Relaxed structures: C30H36Br2N2O4

In C30H36Br2N2O4, every O atom was replaced by S or Se. Each began in the structure of C30H36Br2N2O4, and the atoms and the lattice relaxed within its symmetry.

C30H36Br2N2O4 (P-1), relaxed in rVV10 (our DFT code) (doubtful: two programs disagree under rVV10):
{"group": "P-1", "cell": {"a": 4.546, "b": 8.29, "c": 18.104, "alpha": 87.83, "beta": 83.74, "gamma": 89.22}, "sites": [["Br", "2i", 0.2883, 0.1443, 0.173], ["C", "2i", 0.0415, 0.0666, 0.9751], ["C", "2i", 0.0548, 0.6461, 0.0673], ["C", "2i", 0.1177, 0.7862, 0.015], ["C", "2i", 0.1629, 0.459, 0.7498], ["C", "2i", 0.172, 0.5916, 0.6195], ["C", "2i", 0.1933, 0.7249, 0.4888], ["C", "2i", 0.2229, 0.8575, 0.358], ["C", "2i", 0.2542, 0.6056, 0.6987], ["C", "2i", 0.2623, 0.4779, 0.8271], ["C", "2i", 0.2689, 0.7378, 0.5688], ["C", "2i", 0.2752, 0.0528, 0.9162], ["C", "2i", 0.3047, 0.8677, 0.4375], ["C", "2i", 0.3416, 0.7716, 0.9572], ["C", "2i", 0.3628, 0.1986, 0.8687], ["C", "2i", 0.4165, 0.9028, 0.9073], ["H", "2i", 0.0188, 0.1414, 0.6433], ["H", "2i", 0.0488, 0.2856, 0.5111], ["H", "2i", 0.0694, 0.4243, 0.379], ["H", "2i", 0.0785, 0.5569, 0.2453], ["H", "2i", 0.1525, 0.7165, 0.7227], ["H", "2i", 0.1537, 0.583, 0.8533], ["H", "2i", 0.166, 0.8482, 0.5927], ["H", "2i", 0.2166, 0.981, 0.4615], ["H", "2i", 0.2622, 0.3486, 0.7255], ["H", "2i", 0.2738, 0.4808, 0.5956], ["H", "2i", 0.2879, 0.6115, 0.4658], ["H", "2i", 0.3084, 0.7458, 0.3323], ["H", "2i", 0.3136, 0.9585, 0.322], ["H", "2i", 0.4528, 0.1251, 0.5635], ["H", "2i", 0.4622, 0.6576, 0.9514], ["H", "2i", 0.4899, 0.2465, 0.4318], ["H", "2i", 0.4954, 0.6229, 0.6968], ["H", "2i", 0.4975, 0.5074, 0.1762], ["N", "2i", 0.1848, 0.3379, 0.8784], ["O", "2i", 0.2044, 0.5208, 0.0632], ["O", "2i", 0.4161, 0.7974, 0.1772]]}

C30H36Br2N2O4 (P-1), relaxed in LDA (VASP):
{"group": "P-1", "cell": {"a": 4.382, "b": 8.142, "c": 17.623, "alpha": 88.31, "beta": 84.36, "gamma": 89.01}, "sites": [["Br", "2i", 0.2748, 0.1505, 0.1735], ["C", "2i", 0.0443, 0.0666, 0.975], ["C", "2i", 0.0481, 0.6442, 0.0679], ["C", "2i", 0.1162, 0.7836, 0.0151], ["C", "2i", 0.1745, 0.5951, 0.6177], ["C", "2i", 0.1758, 0.457, 0.748], ["C", "2i", 0.1865, 0.7327, 0.487], ["C", "2i", 0.2089, 0.8654, 0.3556], ["C", "2i", 0.2625, 0.6058, 0.698], ["C", "2i", 0.2686, 0.7433, 0.5679], ["C", "2i", 0.2766, 0.4761, 0.8268], ["C", "2i", 0.2844, 0.0506, 0.9159], ["C", "2i", 0.2961, 0.8766, 0.4359], ["C", "2i", 0.347, 0.7663, 0.957], ["C", "2i", 0.3763, 0.1964, 0.8685], ["C", "2i", 0.4272, 0.8978, 0.9067], ["H", "2i", 0.0434, 0.1343, 0.6457], ["H", "2i", 0.0664, 0.278, 0.5128], ["H", "2i", 0.0751, 0.5627, 0.2477], ["H", "2i", 0.0773, 0.4215, 0.381], ["H", "2i", 0.1575, 0.7186, 0.7243], ["H", "2i", 0.1626, 0.5846, 0.8538], ["H", "2i", 0.1636, 0.8561, 0.594], ["H", "2i", 0.2041, 0.9927, 0.4613], ["H", "2i", 0.2785, 0.4822, 0.5914], ["H", "2i", 0.2822, 0.6166, 0.462], ["H", "2i", 0.2832, 0.345, 0.7222], ["H", "2i", 0.2966, 0.7503, 0.329], ["H", "2i", 0.2993, 0.9671, 0.3175], ["H", "2i", 0.4511, 0.1146, 0.5646], ["H", "2i", 0.4718, 0.6481, 0.9516], ["H", "2i", 0.4727, 0.5088, 0.1757], ["H", "2i", 0.4797, 0.2404, 0.4327], ["H", "2i", 0.4862, 0.3751, 0.3039], ["N", "2i", 0.1972, 0.3375, 0.878], ["O", "2i", 0.1998, 0.5158, 0.0643], ["O", "2i", 0.3951, 0.8011, 0.1776]]}

C30H36Br2N2S4 (P-1), relaxed in rVV10 (our DFT code) (doubtful: two programs disagree under rVV10):
{"group": "P-1", "cell": {"a": 4.38, "b": 9.345, "c": 19.138, "alpha": 79.4, "beta": 88.51, "gamma": 85.37}, "sites": [["Br", "2i", 0.3696, 0.8163, 0.8157], ["C", "2i", 0.0144, 0.6757, 0.0813], ["C", "2i", 0.0411, 0.0576, 0.9722], ["C", "2i", 0.0544, 0.7963, 0.0218], ["C", "2i", 0.1389, 0.4253, 0.7343], ["C", "2i", 0.1617, 0.5782, 0.6075], ["C", "2i", 0.1854, 0.742, 0.4838], ["C", "2i", 0.1872, 0.9138, 0.3632], ["C", "2i", 0.1904, 0.7691, 0.9583], ["C", "2i", 0.2042, 0.0295, 0.9098], ["C", "2i", 0.2286, 0.567, 0.6866], ["C", "2i", 0.2501, 0.7235, 0.5634], ["C", "2i", 0.2516, 0.8819, 0.9021], ["C", "2i", 0.2705, 0.4176, 0.8083], ["C", "2i", 0.282, 0.8872, 0.4412], ["C", "2i", 0.3188, 0.1543, 0.8607], ["H", "2i", 0.0614, 0.2659, 0.5237], ["H", "2i", 0.0636, 0.0783, 0.6421], ["H", "2i", 0.0837, 0.4339, 0.3996], ["H", "2i", 0.1091, 0.6612, 0.7058], ["H", "2i", 0.1116, 0.5772, 0.2628], ["H", "2i", 0.1264, 0.8141, 0.5847], ["H", "2i", 0.1836, 0.9775, 0.4665], ["H", "2i", 0.1972, 0.5172, 0.8284], ["H", "2i", 0.2279, 0.33, 0.7115], ["H", "2i", 0.249, 0.6562, 0.953], ["H", "2i", 0.2707, 0.0151, 0.3329], ["H", "2i", 0.28, 0.8237, 0.3372], ["H", "2i", 0.2873, 0.4863, 0.5875], ["H", "2i", 0.3044, 0.6506, 0.4622], ["H", "2i", 0.4676, 0.1105, 0.5555], ["H", "2i", 0.4757, 0.5774, 0.6924], ["H", "2i", 0.4792, 0.5919, 0.1948], ["H", "2i", 0.4958, 0.7345, 0.5709], ["N", "2i", 0.1825, 0.2941, 0.864], ["S", "2i", 0.195, 0.5106, 0.0823], ["S", "2i", 0.3897, 0.8663, 0.1951]]}

C30H36Br2N2S4 (P-1), relaxed in r2SCAN+D3(BJ) (our DFT code) (doubtful: two programs disagree under rVV10):
{"group": "P-1", "cell": {"a": 4.472, "b": 9.299, "c": 19.138, "alpha": 78.96, "beta": 87.92, "gamma": 86.25}, "sites": [["Br", "2i", 0.3825, 0.8223, 0.8182], ["C", "2i", 0.0136, 0.6751, 0.0813], ["C", "2i", 0.0411, 0.0584, 0.9722], ["C", "2i", 0.0551, 0.7969, 0.0219], ["C", "2i", 0.1428, 0.4278, 0.7361], ["C", "2i", 0.1634, 0.5803, 0.6097], ["C", "2i", 0.1837, 0.7425, 0.486], ["C", "2i", 0.1908, 0.9088, 0.3643], ["C", "2i", 0.1931, 0.7717, 0.959], ["C", "2i", 0.206, 0.0327, 0.9105], ["C", "2i", 0.2308, 0.5699, 0.6879], ["C", "2i", 0.2504, 0.7257, 0.5646], ["C", "2i", 0.256, 0.8858, 0.9031], ["C", "2i", 0.2694, 0.4219, 0.8094], ["C", "2i", 0.281, 0.8868, 0.4416], ["C", "2i", 0.3198, 0.1596, 0.8619], ["H", "2i", 0.0528, 0.0857, 0.6402], ["H", "2i", 0.0571, 0.266, 0.5201], ["H", "2i", 0.0757, 0.433, 0.3961], ["H", "2i", 0.1006, 0.5767, 0.2603], ["H", "2i", 0.1163, 0.6631, 0.7072], ["H", "2i", 0.1333, 0.816, 0.5858], ["H", "2i", 0.1863, 0.9779, 0.4656], ["H", "2i", 0.1954, 0.5203, 0.8293], ["H", "2i", 0.2299, 0.3331, 0.714], ["H", "2i", 0.2524, 0.6596, 0.9539], ["H", "2i", 0.2733, 0.0094, 0.3326], ["H", "2i", 0.2814, 0.8177, 0.3399], ["H", "2i", 0.2831, 0.4891, 0.5897], ["H", "2i", 0.295, 0.6508, 0.4647], ["H", "2i", 0.4714, 0.5817, 0.6927], ["H", "2i", 0.4755, 0.1096, 0.5556], ["H", "2i", 0.4872, 0.5848, 0.194], ["H", "2i", 0.49, 0.738, 0.5706], ["N", "2i", 0.1833, 0.2973, 0.8648], ["S", "2i", 0.1933, 0.513, 0.0828], ["S", "2i", 0.3899, 0.8564, 0.1924]]}

C30H36Br2N2S4 (P-1), relaxed in LDA (VASP) (doubtful: it relaxed to a cell whose proportions differ from the given one's by over 8%):
{"group": "P-1", "cell": {"a": 4.063, "b": 9.182, "c": 18.924, "alpha": 79.4, "beta": 88.44, "gamma": 87.19}, "sites": [["Br", "2i", 0.3973, 0.8189, 0.8162], ["C", "2i", 0.0126, 0.6729, 0.0812], ["C", "2i", 0.0405, 0.0585, 0.9716], ["C", "2i", 0.0627, 0.7956, 0.0225], ["C", "2i", 0.1612, 0.4292, 0.7322], ["C", "2i", 0.1786, 0.588, 0.6075], ["C", "2i", 0.1888, 0.9172, 0.3627], ["C", "2i", 0.1913, 0.7521, 0.4846], ["C", "2i", 0.21, 0.0323, 0.9084], ["C", "2i", 0.2102, 0.7698, 0.9587], ["C", "2i", 0.2532, 0.5749, 0.6862], ["C", "2i", 0.2677, 0.7357, 0.5633], ["C", "2i", 0.269, 0.8836, 0.9017], ["C", "2i", 0.2828, 0.423, 0.8075], ["C", "2i", 0.2877, 0.8985, 0.4402], ["C", "2i", 0.3234, 0.1596, 0.8579], ["H", "2i", 0.0764, 0.262, 0.5214], ["H", "2i", 0.0823, 0.0809, 0.6426], ["H", "2i", 0.0875, 0.4291, 0.3987], ["H", "2i", 0.1087, 0.5828, 0.2675], ["H", "2i", 0.1245, 0.668, 0.7074], ["H", "2i", 0.1364, 0.8264, 0.5859], ["H", "2i", 0.1775, 0.9906, 0.4648], ["H", "2i", 0.1961, 0.5241, 0.8275], ["H", "2i", 0.2719, 0.3353, 0.7091], ["H", "2i", 0.2771, 0.02, 0.3293], ["H", "2i", 0.2777, 0.6544, 0.9543], ["H", "2i", 0.291, 0.8238, 0.3381], ["H", "2i", 0.312, 0.4967, 0.5858], ["H", "2i", 0.3177, 0.6599, 0.4622], ["H", "2i", 0.442, 0.0917, 0.5565], ["H", "2i", 0.4446, 0.58, 0.1936], ["H", "2i", 0.4657, 0.2477, 0.4307], ["H", "2i", 0.4792, 0.4094, 0.3083], ["N", "2i", 0.1859, 0.2987, 0.8624], ["S", "2i", 0.1783, 0.5058, 0.0782], ["S", "2i", 0.3788, 0.8566, 0.2013]]}
